Relaxed structures: Mo3SeS5

The amount of Br in a sheet of Mo3SeS5 was varied, by putting it in place of one S atom (site 1 of 3) in cells of 36 and 9 atoms. In each cell the atoms and the in-plane lattice relaxed.

A sheet of Mo3SeS5, relaxed in PBEsol (VASP):
9
Lattice="5.4725 -0.0003 0 -2.736 4.7395 0 0 0 16.2816" pbc="T T F"
S 3.648 0 6.505
S 0.912 1.58 6.538
S -1.824 3.16 6.505
Mo 2.753 1.58 8.064
Mo -0.008 3.174 8.064
Mo 2.728 4.725 8.064
S 3.648 0 9.614
S -1.824 3.16 9.614
Se 0.912 1.58 9.783

Br substituting for S (site 1 of 3) in a sheet of Mo3SeS5, 5% Br, relaxed in PBEsol (VASP):
36
Lattice="-5.4842 9.5001 0 -5.4852 -9.4995 0 0 0 16.2816" pbc="T T F"
S -4.571 -7.903 6.53
S -4.568 -4.763 6.495
S -7.324 -3.173 6.53
S -1.828 -3.167 6.519
S -4.575 -1.595 6.491
S -7.313 0 6.483
S -1.841 0.004 6.495
S -4.559 1.577 6.53
S -7.3 3.169 6.491
S -4.561 4.76 6.495
S -4.578 7.927 6.491
S -1.828 3.167 6.582
Mo -8.241 -1.566 8.045
Mo -2.754 -1.571 8.049
Mo -5.493 -0.021 8.045
Mo -8.205 1.587 8.045
Mo -8.232 4.734 8.049
Mo -5.468 6.337 8.049
Mo -5.441 -6.313 8.072
Mo -5.471 -3.179 8.054
Mo -0.018 -0.006 8.054
Mo -2.747 1.535 8.072
Mo -5.481 3.185 8.054
Mo -2.782 4.778 8.072
S -4.54 -4.733 9.612
S -4.575 -1.592 9.594
S -7.313 0 9.593
S -1.829 -0.035 9.612
S -7.303 3.168 9.594
S -4.6 4.769 9.612
S -4.576 7.925 9.594
Se -1.828 -3.167 9.77
Se -7.315 -3.127 9.776
Se -10.02 1.566 9.776
Se -4.604 1.562 9.776
Br -1.828 3.167 9.903

Br substituting for S (site 1 of 3) in a sheet of Mo3SeS5, 20% Br, spin-polarized, relaxed in PBEsol (VASP):
9
Lattice="-2.7445 4.7542 0 -2.745 -4.7539 0 0 0 16.2816" pbc="T T F"
S -1.83 0 6.418
S -1.83 -3.169 6.483
S -1.83 3.169 6.544
Mo -2.68 -1.542 8.019
Mo -0.069 0.035 8.019
Mo -2.74 1.507 8.019
S -1.83 0 9.619
Se -1.83 -3.169 9.769
Br -1.83 3.169 9.86
